Relaxed structures: Ca2MgCu3Sn4

In Ca2MgCu3Sn4, one Ca atom in 6 was replaced by Li or Hf. All runs used one cell of 30 atoms, in which the atoms and the lattice relaxed.

Ca2MgCu3Sn4 (C222), relaxed in r2SCAN:
{"group": "C222", "cell": {"a": 6.181, "b": 6.203, "c": 11.542}, "sites": [["Ca", "4k", 0.25, 0.25, 0.2548], ["Cu", "2b", 0, 0.5, 0], ["Cu", "4k", 0.25, 0.25, 0.6342], ["Mg", "2a", 0, 0, 0], ["Sn", "2c", 0, 0.5, 0.5], ["Sn", "2d", 0, 0, 0.5], ["Sn", "4k", 0.25, 0.25, 0.8538]]}

Ca2MgCu3Sn4 (C222), relaxed in HSE06:
{"group": "C222", "cell": {"a": 6.133, "b": 6.135, "c": 11.949}, "sites": [["Ca", "4k", 0.25, 0.25, 0.2579], ["Cu", "2b", 0, 0.5, 0], ["Cu", "4k", 0.25, 0.25, 0.6388], ["Mg", "2a", 0, 0, 0], ["Sn", "2c", 0, 0.5, 0.5], ["Sn", "2d", 0, 0, 0.5], ["Sn", "4k", 0.25, 0.25, 0.8528]]}

Ca2MgCu3Sn4 (C222), relaxed in HSE03:
{"group": "C222", "cell": {"a": 6.147, "b": 6.151, "c": 11.935}, "sites": [["Ca", "4k", 0.25, 0.25, 0.2574], ["Cu", "2b", 0, 0.5, 0], ["Cu", "4k", 0.25, 0.25, 0.6386], ["Mg", "2a", 0, 0, 0], ["Sn", "2c", 0, 0.5, 0.5], ["Sn", "2d", 0, 0, 0.5], ["Sn", "4k", 0.25, 0.25, 0.8529]]}

Li substituting for Ca in Ca2MgCu3Sn4 (C222), 1 in 6, relaxed in r2SCAN:
30
Lattice="4.3702 4.3597 0 -8.7434 4.3627 0 0 0 11.5614" pbc="T T T"
Mg -4.372 4.362 0.03
Mg 0.011 4.36 0.008
Mg 4.358 4.361 0.008
Cu -2.187 6.542 0.029
Sn -2.16 4.312 1.713
Sn -6.585 4.411 1.713
Sn 2.185 4.36 1.723
Li 0 2.18 2.69
Ca -0.005 6.527 2.967
Ca -4.369 6.556 2.967
Cu -6.539 4.35 4.243
Cu -2.206 4.373 4.243
Cu 2.185 4.36 4.241
Sn 0 0.008 5.761
Sn -2.181 2.178 5.769
Sn 2.18 2.183 5.769
Sn -4.372 4.362 5.809
Sn -0.001 4.353 5.761
Sn -2.187 6.542 5.81
Cu 0 2.18 7.336
Cu 0.009 6.526 7.347
Cu -4.383 6.557 7.347
Ca -6.556 4.372 8.613
Ca -2.189 4.352 8.613
Ca 2.185 4.36 8.624
Sn 0 2.18 9.871
Sn -4.351 6.535 9.879
Sn -0.024 6.548 9.879
Cu -2.202 2.163 11.548
Cu 2.201 2.197 11.548

Li substituting for Ca in Ca2MgCu3Sn4 (C222), 1 in 6, relaxed in PBEsol:
30
Lattice="4.3351 4.3241 0 -8.6734 4.3274 0 0 0 11.4975" pbc="T T T"
Mg -4.337 4.326 0.031
Mg 0.015 4.325 0.004
Mg 4.319 4.325 0.004
Cu -2.17 6.488 0.037
Sn -2.137 4.264 1.705
Sn 2.167 4.325 1.717
Sn -6.537 4.388 1.705
Li -0.001 2.163 2.781
Ca -4.327 6.501 2.946
Ca -0.012 6.475 2.946
Cu -6.484 4.319 4.213
Cu -2.19 4.334 4.213
Cu 2.167 4.325 4.213
Sn 0.002 0.008 5.727
Sn -2.167 2.159 5.737
Sn 2.166 2.166 5.737
Sn -0.003 4.317 5.727
Sn -4.337 4.326 5.776
Sn -2.17 6.488 5.766
Cu -0.001 2.163 7.295
Cu -4.342 6.505 7.305
Cu 0.003 6.471 7.305
Ca -6.502 4.339 8.558
Ca -2.172 4.313 8.558
Ca 2.167 4.325 8.574
Sn -0.001 2.163 9.808
Sn -4.309 6.48 9.816
Sn -0.031 6.497 9.816
Cu -2.189 2.143 11.473
Cu 2.188 2.183 11.473

Li substituting for Ca in Ca2MgCu3Sn4 (C222), 1 in 6, relaxed in HSE06 (doubtful: this method may have relaxed the cell to another structure than the given one):
30
Lattice="4.204 4.3917 0 -8.3673 4.3511 0 0 0 12.1209" pbc="T T T"
Cu -2.12 2.172 0.02
Cu -6.234 6.557 0.02
Cu -2.075 6.56 0.114
Sn -1.998 4.272 1.824
Sn 2.109 4.385 1.841
Sn -6.356 4.457 1.824
Ca -4.198 2.186 3.136
Ca -4.156 6.543 3.136
Li 0.007 2.189 3.23
Cu -6.292 4.379 4.375
Cu -2.062 4.35 4.375
Cu 2.109 4.385 4.382
Sn -2.085 2.174 6.004
Sn 2.098 2.204 6.004
Sn -2.075 6.56 5.993
Sn -4.177 4.365 6.091
Sn 0.02 4.38 6.106
Sn 4.198 4.39 6.106
Cu -4.161 6.552 7.749
Cu 0.011 6.569 7.749
Cu 0.007 2.189 7.754
Ca -6.27 4.376 8.927
Ca -2.084 4.354 8.927
Ca 2.109 4.385 8.964
Sn -4.231 2.201 10.321
Sn 0.007 2.189 10.326
Sn -4.122 6.529 10.321
Mg 0.042 4.395 12.037
Mg 4.175 4.374 12.037
Mg -4.177 4.365 12.118

Li substituting for Ca in Ca2MgCu3Sn4 (C222), 1 in 6, relaxed in HSE03 (doubtful: this method may have relaxed the cell to another structure than the given one):
30
Lattice="4.2169 4.3956 0 -8.3937 4.3555 0 0 0 12.1172" pbc="T T T"
Cu -2.126 2.172 0.02
Cu -6.254 6.565 0.02
Cu -2.082 6.567 0.111
Sn -2.01 4.279 1.822
Sn 2.115 4.389 1.84
Sn -6.371 4.458 1.822
Ca -4.211 2.186 3.133
Ca -4.17 6.552 3.133
Li 0.007 2.191 3.215
Cu -6.31 4.382 4.374
Cu -2.07 4.355 4.374
Cu 2.115 4.389 4.382
Sn -2.092 2.177 6.003
Sn 2.105 2.205 6.003
Sn -2.082 6.567 5.994
Sn -4.19 4.369 6.089
Sn 0.019 4.383 6.102
Sn 4.211 4.394 6.102
Cu -4.175 6.559 7.747
Cu 0.012 6.574 7.747
Cu 0.007 2.191 7.751
Ca -6.289 4.38 8.928
Ca -2.091 4.358 8.928
Ca 2.115 4.389 8.964
Sn -4.244 2.201 10.319
Sn 0.007 2.191 10.323
Sn -4.137 6.536 10.319
Mg 0.042 4.398 12.039
Mg 4.189 4.38 12.039
Mg -4.19 4.369 12.114

Hf substituting for Ca in Ca2MgCu3Sn4 (C222), 1 in 6, relaxed in r2SCAN:
30
Lattice="4.2986 4.298 0 -8.5828 4.2836 0 0 0 11.7266" pbc="T T T"
Mg -4.289 4.288 0.059
Cu -2.14 6.437 0.057
Sn -2.047 4.115 1.743
Sn -6.531 4.462 1.743
Sn 2.152 4.296 1.79
Ca -4.204 6.406 2.996
Ca -0.075 6.469 2.996
Hf 0.002 2.147 3.222
Cu -2.067 4.184 4.24
Cu -6.511 4.393 4.24
Cu 2.152 4.296 4.257
Sn -4.289 4.288 5.798
Sn -2.14 6.437 5.781
Sn -0.008 0.021 5.856
Sn -2.136 2.123 5.874
Sn 2.141 2.17 5.874
Sn 0.013 4.272 5.856
Cu -4.337 2.169 7.446
Cu -4.241 6.408 7.446
Cu 0.002 2.147 7.479
Ca -6.427 4.294 8.679
Ca -2.151 4.283 8.679
Ca 2.152 4.296 8.719
Sn 0.002 2.147 9.987
Sn -4.259 6.428 10
Sn -0.02 6.447 10
Cu -2.158 2.093 11.684
Cu 2.163 2.201 11.684
Mg 0.054 4.284 11.719
Mg 4.249 4.307 11.719

Hf substituting for Ca in Ca2MgCu3Sn4 (C222), 1 in 6, relaxed in PBEsol:
30
Lattice="4.2614 4.2636 0 -8.5128 4.2538 0 0 0 11.6653" pbc="T T T"
Mg -4.255 4.257 0.06
Cu -2.124 6.389 0.075
Sn -2.032 4.086 1.735
Sn -6.478 4.428 1.735
Sn 2.132 4.262 1.788
Ca -4.175 6.363 2.981
Ca -0.073 6.415 2.981
Hf 0.002 2.13 3.192
Cu -2.054 4.155 4.214
Cu 2.132 4.262 4.238
Cu -6.455 4.359 4.214
Sn -2.124 6.389 5.745
Sn -0.006 0.02 5.829
Sn -2.12 2.109 5.843
Sn 2.124 2.152 5.843
Sn 0.009 4.24 5.829
Sn -4.255 4.257 5.766
Cu 0.002 2.13 7.442
Cu -4.304 2.154 7.41
Cu -4.206 6.36 7.41
Ca -2.135 4.246 8.629
Ca -6.375 4.268 8.629
Ca 2.132 4.262 8.672
Sn 0.002 2.13 9.931
Sn -4.218 6.379 9.944
Sn -0.03 6.399 9.944
Cu -2.138 2.074 11.627
Cu 2.141 2.186 11.627
Mg 0.056 4.25 11.657
Mg 4.208 4.274 11.657

Hf substituting for Ca in Ca2MgCu3Sn4 (C222), 1 in 6, relaxed in HSE06:
30
Lattice="4.2937 4.3089 0 -8.5672 4.2888 0 0 0 11.9057" pbc="T T T"
Mg -4.28 4.295 0.074
Cu -2.133 6.45 0.085
Sn -2.028 4.1 1.782
Sn 2.15 4.306 1.823
Sn -6.533 4.491 1.782
Ca -4.186 6.412 3.047
Ca -0.081 6.488 3.047
Hf 0.003 2.151 3.235
Cu -2.071 4.2 4.291
Cu 2.15 4.306 4.299
Cu -6.489 4.391 4.291
Sn -0.008 0.02 5.937
Sn -2.131 2.126 5.944
Sn 2.138 2.176 5.944
Sn -4.28 4.295 5.899
Sn 0.015 4.282 5.937
Sn -2.133 6.45 5.875
Cu -4.328 2.171 7.59
Cu 0.003 2.151 7.604
Cu -4.233 6.42 7.59
Ca -6.416 4.301 8.8
Ca -2.145 4.29 8.8
Ca 2.15 4.306 8.842
Sn 0.003 2.151 10.133
Sn -4.248 6.435 10.162
Sn -0.018 6.465 10.162
Cu -2.152 2.093 11.868
Cu 2.159 2.21 11.868
Mg 0.053 4.288 11.892
Mg 4.248 4.323 11.892

Hf substituting for Ca in Ca2MgCu3Sn4 (C222), 1 in 6, relaxed in HSE03:
30
Lattice="4.3 4.3119 0 -8.5808 4.2927 0 0 0 11.9153" pbc="T T T"
Mg -4.287 4.299 0.074
Cu -2.137 6.455 0.087
Sn -2.032 4.102 1.782
Sn 2.153 4.309 1.825
Sn -6.543 4.497 1.782
Ca -4.193 6.419 3.048
Ca -0.081 6.492 3.048
Hf 0.003 2.153 3.242
Cu -2.075 4.202 4.293
Cu 2.153 4.309 4.304
Cu -6.499 4.396 4.293
Sn -0.007 0.02 5.941
Sn -4.287 4.299 5.903
Sn 0.014 4.285 5.941
Sn -2.137 6.455 5.879
Sn -2.135 2.128 5.95
Sn 2.141 2.177 5.95
Cu -4.336 2.172 7.596
Cu 0.003 2.153 7.611
Cu -4.239 6.426 7.596
Ca -6.426 4.307 8.807
Ca -2.149 4.292 8.807
Ca 2.153 4.309 8.852
Sn 0.003 2.153 10.141
Sn -4.252 6.441 10.17
Sn -0.022 6.47 10.17
Cu -2.156 2.094 11.873
Cu 2.163 2.212 11.873
Mg 0.054 4.291 11.903
Mg 4.253 4.327 11.903
